LiY6Ag (P-6m2)

LiY6Ag was built from MgY6Ag (P-6m2; itself made from La3Ag by substitution) by replacing Mg by Li.

VASP relaxed the cell in PBE, with PBE PAW potentials (Li_sv, Y_sv, Ag), a 520 eV cutoff, Gaussian smearing of 0.1 eV. A copy was also relaxed with the machine-learned potential SevenNet-l3i5 and r2SCAN (our DFT code).

Computing times, on virtual CPUs of a shared Intel Xeon (Granite Rapids) server
Method | k-points | One run
PBE (VASP) | 6×6×7 | not given
r2SCAN (our DFT code) | 6×6×7 | 58 s on 1 CPU
SevenNet-l3i5 | n/a | under 1 s on 1 CPU
One run is the wall time to compute the 8-atom cell from scratch, at fixed geometry with those k-points, plus any analysis of its bands, orbitals and charges, which differs between methods.

A machine-learned potential finds that this structure, once disturbed, distorts and gains at least 108 meV per atom. The density of states is a broadened average over interpolated bands, and can be 20% or more from the value at the Fermi level itself.

The crystal is hexagonal, P-6m2 (No. 187), with a = 6.964 Å, c = 5.458 Å. Its sites are Li 1e (2/3, 1/3, 0); Y 3k (0.3408, 0.1704, 1/2), 3j (0.1711, 0.3422, 0); Ag 1d (1/3, 2/3, 1/2).

Formation energy (eV/atom): PBE gives 0.093, SevenNet-l3i5 gives 0.082, r2SCAN gives 0.108
Volume per atom (Å³): PBE gives 28.66, SevenNet-l3i5 gives 28.87, r2SCAN gives 28.69
Density of states at E_F (states/eV per atom): PBE gives 1.58, r2SCAN gives 1.26

It has no band gap in PBE, and the states at the Fermi level are mainly Y d.

At 0 K, SevenNet-l3i5 finds it unstable, with imaginary vibration at the zone centre (down to 87i cm⁻¹). In PBE it is unstable against its elements.